Computed properties of Li2GaScO4 (P2/m)

This crystal was derived from K2TlInO4 (P2/m) by replacing Tl by Ga, then replacing In by Sc, then replacing K by Li.

Our DFT code relaxed the cell in r2SCAN, with our DFT code's soft PAW datasets, plane waves to 500 eV, Gaussian smearing of 0.02 eV. That geometry also served for RPA@r2SCAN (VASP). A copy was also relaxed with the hybrid HSE06 (our DFT code) and PBEsol (our DFT code).

Computing times, on virtual CPUs of a shared AMD EPYC server
Method | k-points | One run
r2SCAN (our DFT code) | 5×8×4 | 27 s on 1 CPU
PBEsol (our DFT code) | 5×8×4 | 16 s on 1 CPU
r2SCAN+D3(BJ) (our DFT code) | 5×8×4 | 9.9 s on 1 CPU
DD-PBE0 (VASP) | 3×5×3 | not given
HSE06 (our DFT code) | 3×5×3 | 20 s on 1 CPU
RPA@r2SCAN (VASP) | n/a | not given
One run is the wall time to compute the 8-atom cell from scratch, at fixed geometry with those k-points, plus any analysis of its bands, orbitals and charges, which differs between methods. One run of DD-PBE0 (VASP) leaves out the run for its permittivity. Semilocal runs correct the energies, forces and stresses of HSE06 (our DFT code) for a coarse k-mesh, and a single run's time leaves them out. The RPA's time for a cell covers about twenty starts of its program, on the primitive cell and several k-meshes, which count as one run.

The RPA's numerical error is about 5 meV per atom in a crystal with a clear gap and 15 in one without, or at times three times that, so it doesn't resolve smaller differences. The HSE06 k-mesh is coarse, which can put its gap about 0.05 eV off.

Monoclinic, P2/m (No. 10), with a = 5.163 Å, b = 3.007 Å, c = 5.175 Å, β = 109.6°
O 2m (0.727, 0, 0.230), 2n (0.270, 1/2, 0.248)
Li 1a (0, 0, 0), 1f (0, 1/2, 1/2)
Sc 1g (1/2, 0, 1/2)
Ga 1e (1/2, 1/2, 0)

Li has 6 O at 2.13 to 2.21 Å; Sc has 6 O at 2.08 to 2.10 Å; Ga has 6 O at 2.02 to 2.03 Å.

Property | Method and value
Band gap (eV) | r2SCAN gives 4.57, HSE06 gives 5.69, PBEsol gives 3.82
Formation energy (eV/atom) | r2SCAN gives −2.659, HSE06 gives −2.540, PBEsol gives −2.508, RPA@r2SCAN gives −2.695
Volume per atom (Å³) | r2SCAN gives 9.46, HSE06 gives 9.46, PBEsol gives 9.43
Mean static permittivity | r2SCAN gives 20.7, PBEsol gives 21.3
Bulk modulus (GPa) | HSE06 gives 127, PBEsol gives 122
Harmonic-mean electron mass (m_e) | r2SCAN gives 0.540, HSE06 gives 0.491, PBEsol gives 0.489

In r2SCAN the gap is indirect; the valence edge is mainly O p; the conduction edge is mainly Sc d, Ga s and O s.

At 0 K, r2SCAN finds no imaginary vibration at the zone centre.